Computed properties of La4PdPt3Si4 (Cc)

La4PdPt3Si4 was modelled from LaPdSi (I41md) by replacing 75% of the Pd by Pt in an ordered pattern, then rearranging the Pt and Pd atoms into a pattern of space group Cc.

We optimised the atoms and lattice with plane-wave r2SCAN in VASP, keeping the symmetry. For comparison we relaxed it with PBEsol (VASP) and the machine-learned potential PET-OMat-S.

Computing times, on virtual CPUs of a shared Intel Xeon server
Method | k-points | One run
r2SCAN (VASP) | 4×4×4 | not given
PBEsol (VASP) | 4×4×4 | not given
r2SCAN-L (VASP) | 4×4×4 | not given
PET-OMat-S | n/a | under 1 s on 1 CPU
PBEsol+DMFT (w2dynamics) | 6×4×4 | 28 min on 16 CPUs
One run is the wall time to compute the 24-atom cell from scratch, at fixed geometry with those k-points, plus any analysis of its bands, orbitals and charges, which differs between methods. DMFT's k-points and times are for primitive cells, which can have fewer atoms, and one run covers its bands and all the iterations of its loop.

The density of states is a broadened average over interpolated bands, and can be 20% or more from the value at the Fermi level itself. The k-mesh alone can make changes of about 3% in the density of states, so its trend here is hardly resolved.

The crystal is monoclinic, Cc (No. 9), with a = 12.094 Å, b = 12.099 Å, c = 7.902 Å, β = 112.5°. Its sites are Si 4a (0.1452, 0.4361, 0.335), 4a (0.1467, 0.0627, 0.838), 4a (0.3987, 0.6888, 0.340), 4a (0.3970, 0.1878, 0.338); Pt 4a (0.4810, 0.3126, 0.175), 4a (0.4806, 0.1881, 0.673), 4a (0.2306, 0.0629, 0.174); Pd 4a (0.2317, 0.5626, 0.174); La 4a (0.1875, 0.6876, 0.499), 4a (0.1880, 0.1869, 0.500), 4a (0.4366, 0.0620, 0.999), 4a (0.4376, 0.5628, 0.001).

Property | r2SCAN | PBEsol | PET-OMat-S
Formation energy (eV/atom) | −1.202 | −1.106 | −1.102
Volume per atom (Å³) | 22.26 | 21.60 | 22.42
Bulk modulus (GPa) | n/a | n/a | 100
Density of states within 0.4 eV of E_F (states/eV per atom) | 0.60 | 0.67 | n/a

It has no band gap in r2SCAN. Dynamical mean-field theory (PBEsol+DMFT in w2dynamics; U = 5.1 eV and J = 0.7 eV on Pd d; no 4f states) describes the paramagnet at 600 K. Such results depend on U and J. The paramagnet is a Fermi liquid. It has a mass enhancement of 1.0 and no large unscreened d moment.

At 0 K, PET-OMat-S finds no imaginary vibration at the zone centre.